Relaxed structures: Ca2LaS3

In Ca2LaS3, every Ca atom was replaced by Mg, Cd or Ba. Each began in the structure of Ca2LaS3, and the atoms and the lattice relaxed within its symmetry.

Ca2LaS3 (P-3m1), relaxed in r2SCAN (our DFT code):
{"group": "P-3m1", "cell": {"a": 4.053, "c": 10.079}, "sites": [["Ca", "2d", "1/3", "2/3", 0.3391], ["La", "1a", 0, 0, 0], ["S", "1b", 0, 0, 0.5], ["S", "2d", "1/3", "2/3", 0.8226]]}

Ca2LaS3 (P-3m1), relaxed in LDA (Quantum ESPRESSO):
{"group": "P-3m1", "cell": {"a": 3.964, "c": 9.838}, "sites": [["Ca", "2d", "1/3", "2/3", 0.3396], ["La", "1a", 0, 0, 0], ["S", "1b", 0, 0, 0.5], ["S", "2d", "1/3", "2/3", 0.8218]]}

Ca2LaS3 (P-3m1), relaxed in MS-B86bl (VASP):
{"group": "P-3m1", "cell": {"a": 4.085, "c": 10.164}, "sites": [["Ca", "2d", "1/3", "2/3", 0.3375], ["La", "1a", 0, 0, 0], ["S", "1b", 0, 0, 0.5], ["S", "2d", "1/3", "2/3", 0.8253]]}

Ca2LaS3 (P-3m1), relaxed in r2SCAN+SOC (our DFT code):
{"group": "P-3m1", "cell": {"a": 4.052, "c": 10.082}, "sites": [["Ca", "2d", "1/3", "2/3", 0.339], ["La", "1a", 0, 0, 0], ["S", "1b", 0, 0, 0.5], ["S", "2d", "1/3", "2/3", 0.8226]]}

Mg2LaS3 (P-3m1), relaxed in PBEsol (our DFT code):
{"group": "P-3m1", "cell": {"a": 3.763, "c": 9.661}, "sites": [["La", "1a", 0, 0, 0], ["Mg", "2d", "1/3", "2/3", 0.3469], ["S", "1b", 0, 0, 0.5], ["S", "2d", "1/3", "2/3", 0.801]]}

Mg2LaS3 (P-3m1), relaxed in r2SCAN+SOC (our DFT code):
{"group": "P-3m1", "cell": {"a": 3.791, "c": 9.765}, "sites": [["La", "1a", 0, 0, 0], ["Mg", "2d", "1/3", "2/3", 0.3479], ["S", "1b", 0, 0, 0.5], ["S", "2d", "1/3", "2/3", 0.7992]]}

Mg2LaS3 (P-3m1), relaxed in HSE06 (our DFT code):
{"group": "P-3m1", "cell": {"a": 3.785, "c": 9.715}, "sites": [["La", "1a", 0, 0, 0], ["Mg", "2d", "1/3", "2/3", 0.3475], ["S", "1b", 0, 0, 0.5], ["S", "2d", "1/3", "2/3", 0.7999]]}

Cd2LaS3 (P-3m1), unstable to distortion according to a learned potential, relaxed in PBEsol (our DFT code):
{"group": "P-3m1", "cell": {"a": 3.898, "c": 9.856}, "sites": [["Cd", "2d", "1/3", "2/3", 0.3467], ["La", "1a", 0, 0, 0], ["S", "1b", 0, 0, 0.5], ["S", "2d", "1/3", "2/3", 0.8142]]}

Cd2LaS3 (P-3m1), unstable to distortion according to a learned potential, relaxed in r2SCAN+SOC (our DFT code):
{"group": "P-3m1", "cell": {"a": 3.947, "c": 9.984}, "sites": [["Cd", "2d", "1/3", "2/3", 0.3477], ["La", "1a", 0, 0, 0], ["S", "1b", 0, 0, 0.5], ["S", "2d", "1/3", "2/3", 0.8145]]}

Cd2LaS3 (P-3m1), unstable to distortion according to a learned potential, relaxed in HSE06 (our DFT code):
{"group": "P-3m1", "cell": {"a": 3.935, "c": 9.993}, "sites": [["Cd", "2d", "1/3", "2/3", 0.347], ["La", "1a", 0, 0, 0], ["S", "1b", 0, 0, 0.5], ["S", "2d", "1/3", "2/3", 0.8146]]}

Ba2LaS3 (P-3m1), relaxed in PBEsol (our DFT code):
{"group": "P-3m1", "cell": {"a": 4.297, "c": 10.779}, "sites": [["Ba", "2d", "1/3", "2/3", 0.3277], ["La", "1a", 0, 0, 0], ["S", "1b", 0, 0, 0.5], ["S", "2d", "1/3", "2/3", 0.8537]]}

Ba2LaS3 (P-3m1), relaxed in LDA (Quantum ESPRESSO):
{"group": "P-3m1", "cell": {"a": 4.266, "c": 10.709}, "sites": [["Ba", "2d", "1/3", "2/3", 0.3276], ["La", "1a", 0, 0, 0], ["S", "1b", 0, 0, 0.5], ["S", "2d", "1/3", "2/3", 0.854]]}

Ba2LaS3 (P-3m1), relaxed in MS-B86bl (VASP):
{"group": "P-3m1", "cell": {"a": 4.377, "c": 10.973}, "sites": [["Ba", "2d", "1/3", "2/3", 0.3273], ["La", "1a", 0, 0, 0], ["S", "1b", 0, 0, 0.5], ["S", "2d", "1/3", "2/3", 0.8541]]}

Ba2LaS3 (P-3m1), relaxed in r2SCAN+SOC (our DFT code):
{"group": "P-3m1", "cell": {"a": 4.361, "c": 10.937}, "sites": [["Ba", "2d", "1/3", "2/3", 0.3277], ["La", "1a", 0, 0, 0], ["S", "1b", 0, 0, 0.5], ["S", "2d", "1/3", "2/3", 0.8535]]}

Ba2LaS3 (P-3m1), relaxed in HSE06 (our DFT code):
{"group": "P-3m1", "cell": {"a": 4.344, "c": 10.901}, "sites": [["Ba", "2d", "1/3", "2/3", 0.3275], ["La", "1a", 0, 0, 0], ["S", "1b", 0, 0, 0.5], ["S", "2d", "1/3", "2/3", 0.8531]]}

Ba2LaS3 (P-3m1), held on the lattice of Ca2LaS3, relaxed in r2SCAN (our DFT code):
{"group": "P-3m1", "cell": {"a": 4.053, "c": 10.079}, "sites": [["Ba", "2d", "1/3", "2/3", 0.3281], ["La", "1a", 0, 0, 0], ["S", "1b", 0, 0, 0.5], ["S", "2d", "1/3", "2/3", 0.85]]}

Ba2LaS3 (P-3m1), held on the lattice of Ca2LaS3, relaxed in PBEsol (our DFT code):
{"group": "P-3m1", "cell": {"a": 4.004, "c": 9.944}, "sites": [["Ba", "2d", "1/3", "2/3", 0.328], ["La", "1a", 0, 0, 0], ["S", "1b", 0, 0, 0.5], ["S", "2d", "1/3", "2/3", 0.8501]]}

Ba2LaS3 (P-3m1), held on the lattice of Ca2LaS3, relaxed in r2SCAN+SOC (our DFT code):
{"group": "P-3m1", "cell": {"a": 4.052, "c": 10.083}, "sites": [["Ba", "2d", "1/3", "2/3", 0.3281], ["La", "1a", 0, 0, 0], ["S", "1b", 0, 0, 0.5], ["S", "2d", "1/3", "2/3", 0.85]]}

Ba2LaS3 (P-3m1), held on the lattice of Ca2LaS3, relaxed in HSE06 (our DFT code):
{"group": "P-3m1", "cell": {"a": 4.043, "c": 10.075}, "sites": [["Ba", "2d", "1/3", "2/3", 0.3279], ["La", "1a", 0, 0, 0], ["S", "1b", 0, 0, 0.5], ["S", "2d", "1/3", "2/3", 0.8495]]}
